Relaxed structures: In2AlN3

Biaxial strain was applied to In2AlN3 in the (0001) plane. Positive strain is tensile. Indices refer to the conventional cell of the ordered crystal (P3m1). The atoms and the rest of the lattice relaxed, so that the only stress is the imposed one.

In2AlN3 (P3m1), relaxed in PBE (GPAW):
{"group": "P3m1", "cell": {"a": 3.417, "c": 16.8}, "sites": [["Al", "1b", "1/3", "2/3", 0.0074], ["Al", "1b", "1/3", "2/3", 0.3303], ["In", "1b", "1/3", "2/3", 0.6674], ["In", "1c", "2/3", "1/3", 0.1677], ["In", "1c", "2/3", "1/3", 0.4902], ["In", "1c", "2/3", "1/3", 0.8448], ["N", "1b", "1/3", "2/3", 0.1195], ["N", "1b", "1/3", "2/3", 0.4424], ["N", "1b", "1/3", "2/3", 0.7964], ["N", "1c", "2/3", "1/3", 0.2988], ["N", "1c", "2/3", "1/3", 0.6192], ["N", "1c", "2/3", "1/3", 0.976]]}

In2AlN3 (P3m1), -2% biaxial strain in the (0001) plane, relaxed in PBE (GPAW):
{"group": "P3m1", "cell": {"a": 3.348, "c": 17.006}, "sites": [["Al", "1b", "1/3", "2/3", 0.0079], ["Al", "1b", "1/3", "2/3", 0.3306], ["In", "1b", "1/3", "2/3", 0.6687], ["In", "1c", "2/3", "1/3", 0.169], ["In", "1c", "2/3", "1/3", 0.4914], ["In", "1c", "2/3", "1/3", 0.8463], ["N", "1b", "1/3", "2/3", 0.1183], ["N", "1b", "1/3", "2/3", 0.441], ["N", "1b", "1/3", "2/3", 0.7954], ["N", "1c", "2/3", "1/3", 0.298], ["N", "1c", "2/3", "1/3", 0.618], ["N", "1c", "2/3", "1/3", 0.9754]]}

In2AlN3 (P3m1), -1% biaxial strain in the (0001) plane, relaxed in PBE (GPAW):
{"group": "P3m1", "cell": {"a": 3.382, "c": 16.904}, "sites": [["Al", "1b", "1/3", "2/3", 0.0076], ["Al", "1b", "1/3", "2/3", 0.3304], ["In", "1b", "1/3", "2/3", 0.668], ["In", "1c", "2/3", "1/3", 0.1684], ["In", "1c", "2/3", "1/3", 0.4908], ["In", "1c", "2/3", "1/3", 0.8456], ["N", "1b", "1/3", "2/3", 0.1189], ["N", "1b", "1/3", "2/3", 0.4417], ["N", "1b", "1/3", "2/3", 0.7958], ["N", "1c", "2/3", "1/3", 0.2984], ["N", "1c", "2/3", "1/3", 0.6186], ["N", "1c", "2/3", "1/3", 0.9757]]}

In2AlN3 (P3m1), +1% biaxial strain in the (0001) plane, relaxed in PBE (GPAW):
{"group": "P3m1", "cell": {"a": 3.451, "c": 16.695}, "sites": [["Al", "1b", "1/3", "2/3", 0.0072], ["Al", "1b", "1/3", "2/3", 0.3301], ["In", "1b", "1/3", "2/3", 0.6667], ["In", "1c", "2/3", "1/3", 0.167], ["In", "1c", "2/3", "1/3", 0.4896], ["In", "1c", "2/3", "1/3", 0.8441], ["N", "1b", "1/3", "2/3", 0.1201], ["N", "1b", "1/3", "2/3", 0.443], ["N", "1b", "1/3", "2/3", 0.7969], ["N", "1c", "2/3", "1/3", 0.2991], ["N", "1c", "2/3", "1/3", 0.6198], ["N", "1c", "2/3", "1/3", 0.9763]]}

In2AlN3 (P3m1), +2% biaxial strain in the (0001) plane, relaxed in PBE (GPAW):
{"group": "P3m1", "cell": {"a": 3.485, "c": 16.588}, "sites": [["Al", "1b", "1/3", "2/3", 0.007], ["Al", "1b", "1/3", "2/3", 0.33], ["In", "1b", "1/3", "2/3", 0.6661], ["In", "1c", "2/3", "1/3", 0.1663], ["In", "1c", "2/3", "1/3", 0.489], ["In", "1c", "2/3", "1/3", 0.8434], ["N", "1b", "1/3", "2/3", 0.1207], ["N", "1b", "1/3", "2/3", 0.4437], ["N", "1b", "1/3", "2/3", 0.7974], ["N", "1c", "2/3", "1/3", 0.2994], ["N", "1c", "2/3", "1/3", 0.6203], ["N", "1c", "2/3", "1/3", 0.9766]]}

In2AlN3 (P3m1), +2% biaxial strain in the (0001) plane, other dimensions held, relaxed in PBE (GPAW):
{"group": "P3m1", "cell": {"a": 3.485, "c": 16.8}, "sites": [["Al", "1b", "1/3", "2/3", 0.0074], ["Al", "1b", "1/3", "2/3", 0.3304], ["In", "1b", "1/3", "2/3", 0.6664], ["In", "1c", "2/3", "1/3", 0.1668], ["In", "1c", "2/3", "1/3", 0.4895], ["In", "1c", "2/3", "1/3", 0.8438], ["N", "1b", "1/3", "2/3", 0.1203], ["N", "1b", "1/3", "2/3", 0.4433], ["N", "1b", "1/3", "2/3", 0.797], ["N", "1c", "2/3", "1/3", 0.2991], ["N", "1c", "2/3", "1/3", 0.6199], ["N", "1c", "2/3", "1/3", 0.9762]]}
